Relaxed structures: MnVN2

A uniaxial stress strained MnVN2 along [11-20]. Positive strain is tensile. Indices refer to the conventional cell of the ordered crystal (R-3m). On the cubic axes of the simpler crystal in which V and Mn aren't told apart, [11-20] is of the type <110>. The atoms and the rest of the lattice relaxed, so that the only stress is the imposed one.

MnVN2 (R-3m), -1% uniaxial strain along [11-20], spin-polarized, relaxed in PBE (VASP):
{"group": "C2/m", "cell": {"a": 5.023, "b": 2.864, "c": 5.11, "beta": 109.07}, "sites": [["Mn", "2d", 0, 0.5, 0.5], ["N", "4i", 0.249, 0, 0.7475], ["V", "2a", 0, 0, 0]]}

MnVN2 (R-3m), -2% uniaxial strain along [11-20], spin-polarized, relaxed in PBE (VASP):
{"group": "C2/m", "cell": {"a": 5.037, "b": 2.835, "c": 5.119, "beta": 108.97}, "sites": [["Mn", "2d", 0, 0.5, 0.5], ["N", "4i", 0.2488, 0, 0.7473], ["V", "2a", 0, 0, 0]]}

MnVN2 (R-3m), -3% uniaxial strain along [11-20], spin-polarized, relaxed in PBE (VASP):
{"group": "C2/m", "cell": {"a": 5.05, "b": 2.807, "c": 5.131, "beta": 108.84}, "sites": [["Mn", "2d", 0, 0.5, 0.5], ["N", "4i", 0.2486, 0, 0.7472], ["V", "2a", 0, 0, 0]]}

MnVN2 (R-3m), -3% uniaxial strain along [11-20], other dimensions held, spin-polarized, relaxed in PBE (VASP):
{"group": "C2/m", "cell": {"a": 5.011, "b": 2.807, "c": 5.098, "beta": 109.13}, "sites": [["Mn", "2d", 0, 0.5, 0.5], ["N", "4i", 0.2484, 0, 0.7462], ["V", "2a", 0, 0, 0]]}
